Relaxed structures: AuGaSe2

Films of AuGaSe2 were cut with (010) or (100) faces. Each has the bulk's composition, and bare surfaces. Indices refer to the conventional cell of the ordered crystal (Pna21). The in-plane lattice was held at the bulk's, and all atoms relaxed.

AuGaSe2 (Pna21), relaxed in PBEsol (GPAW):
{"group": "Pna2_1", "cell": {"a": 6.729, "b": 8.518, "c": 6.752}, "sites": [["Au", "4a", 0.0551, 0.2173, 0.9835], ["Ga", "4a", 0.0594, 0.6348, 0.0671], ["Se", "4a", 0.0861, 0.111, 0.6448], ["Se", "4a", 0.1098, 0.5939, 0.7034]]}

The (010) surface of AuGaSe2 (Pna21), 8.5 Å film, relaxed in PBEsol (GPAW):
16
Lattice="6.7523 0 0 0 6.7288 0 0 0 19.9196" pbc="T T F"
Se 4.721 0.028 6.011
Se 1.274 2.661 6.977
Ga 6.543 0.802 7.372
Au 4.153 1.969 7.505
Au 3.059 6.071 7.74
Ga 0.336 3.811 8.876
Se 4.588 3.899 8.946
Se 0.97 6.165 9.029
Se 4.346 0.563 10.891
Se 1.211 2.83 10.973
Ga 3.712 2.918 11.044
Au 6.435 0.658 12.18
Au 0.777 4.76 12.415
Ga 3.167 5.927 12.548
Se 4.65 4.068 12.942
Se 1.345 6.7 13.909

The (100) surface of AuGaSe2 (Pna21), 10.1 Å film, relaxed in PBEsol (GPAW):
24
Lattice="8.5183 0 0 0 6.7523 0 0 0 21.2065" pbc="T T F"
Se 7.691 0.816 6.716
Se 3.449 1.221 6.761
Se 5.251 4.853 7.075
Au 6.922 3.054 7.244
Ga 3.375 3.408 7.687
Se 1.166 4.353 7.742
Ga 5.564 0.512 7.779
Au 1.425 0.139 7.938
Au 5.158 3.792 9.555
Ga 0.954 3.738 10.076
Se 5.416 1.179 10.157
Se 1.172 1.271 10.314
Se 7.347 4.647 10.892
Se 3.102 4.556 11.049
Ga 7.564 0.362 11.131
Au 3.361 0.416 11.652
Au 7.093 3.515 13.269
Ga 2.954 3.888 13.428
Ga 5.143 0.032 13.519
Se 7.353 0.976 13.464
Au 1.597 6.43 13.963
Se 3.268 1.477 14.132
Se 5.069 4.597 14.446
Se 0.827 4.192 14.491

The (100) surface of AuGaSe2 (Pna21), 10.1 Å film, relaxed in r2SCAN (VASP) (doubtful: this method may have relaxed the cell to another structure than the given one):
24
Lattice="8.8386 0 0 0 6.7825 0 0 0 21.2065" pbc="T T F"
Se 5.275 4.957 6.548
Se 3.516 1.356 6.849
Se 7.788 1.018 7.346
Au 6.78 3.213 7.343
Ga 5.562 0.334 7.672
Ga 3.635 3.593 7.702
Se 1.418 4.463 7.86
Au 1.971 0.104 8.433
Au 5.276 3.673 9.651
Se 5.534 0.883 10.119
Ga 1.101 3.645 10.113
Se 1.105 1.223 10.556
Se 7.733 4.614 10.65
Ga 7.738 0.254 11.093
Se 3.304 4.274 11.087
Au 3.562 0.282 11.555
Au 6.868 3.495 12.774
Se 7.42 1.072 13.347
Ga 5.204 0.201 13.504
Ga 3.277 3.726 13.535
Se 1.05 4.41 13.861
Au 2.059 6.604 13.863
Se 5.322 4.747 14.357
Se 3.564 1.566 14.658
